Computed properties of Pt2SSeTe2 (R3m)

This crystal was built from Mo2SSeTe2 (R3m; itself made from MoSe2 by substitution) by replacing Mo by Ti, then replacing Ti by Pt.

How was it computed?
Our DFT code relaxed the cell in r2SCAN+rVV10, with our DFT code's soft PAW datasets, plane waves to 500 eV, Gaussian smearing of 0.1 eV. That geometry also served for the hybrid HSE06 (our DFT code). A copy was also relaxed with rVV10 (our DFT code).

Computing times, on virtual CPUs of a shared AMD EPYC server
Method | k-points | One run
r2SCAN+rVV10 (our DFT code) | 11×11×11 | 3.7 min on 1 CPU
rVV10 (our DFT code) | 11×11×11 | 2.1 min on 1 CPU
r2SCAN (VASP) | 11×11×11 | not given
HSE06 (our DFT code) | 9×9×9 | 1.7 min on 12 CPUs
HISS (our DFT code) | 6×6×6 | 77 s on 4 CPUs
One run is the wall time to compute the 6-atom cell from scratch, at fixed geometry with those k-points, plus any analysis of its bands, orbitals and charges, which differs between methods.

The cell's proportions changed by 25% as it relaxed. A machine-learned potential finds that this structure, once disturbed, distorts and gains at least 169 meV per atom. The formation energy's elemental references include the S8 molecule. HSE06 tends to make a metal's bands too wide and its moments too large, so a GGA is often nearer to measurement. The density of states is a broadened average over interpolated bands, and can be 20% or more from the value at the Fermi level itself.

Where are the atoms?
The crystal is trigonal (R3m). Its primitive cell in POSCAR format:
Pt2SSeTe2
1.0
-1.8962 3.2842 0
1.8962 3.2842 0
1.8962 -1.0947 -10.9432
S Se Pt Te
1 1 2 2
Direct
0.4207 0.2896 0.1311
0.4203 0.7898 0.6305
0.6712 0.6644 0.0069
0.6642 0.1679 0.4963
0.2408 0.8796 0.3612
0.2501 0.375 0.8751

What does the calculation predict?
Property | r2SCAN+rVV10 | HSE06 | rVV10
Formation energy (eV/atom) | −0.049 | n/a | −0.024
Volume per atom (Å³) | 22.72 | n/a | 23.73
Density of states at E_F (states/eV per atom) | 0.42 | 0.26 | 0.64
Highest phonon at Γ (cm⁻¹) | n/a | n/a | 219

It has no band gap in r2SCAN+rVV10. It has none in HSE06 either. LDA in the program VASP disagrees on the volume per atom, giving 21.04 Å³.

What is known of its stability?
At 0 K, r2SCAN+rVV10 finds almost no stiffness against one strain.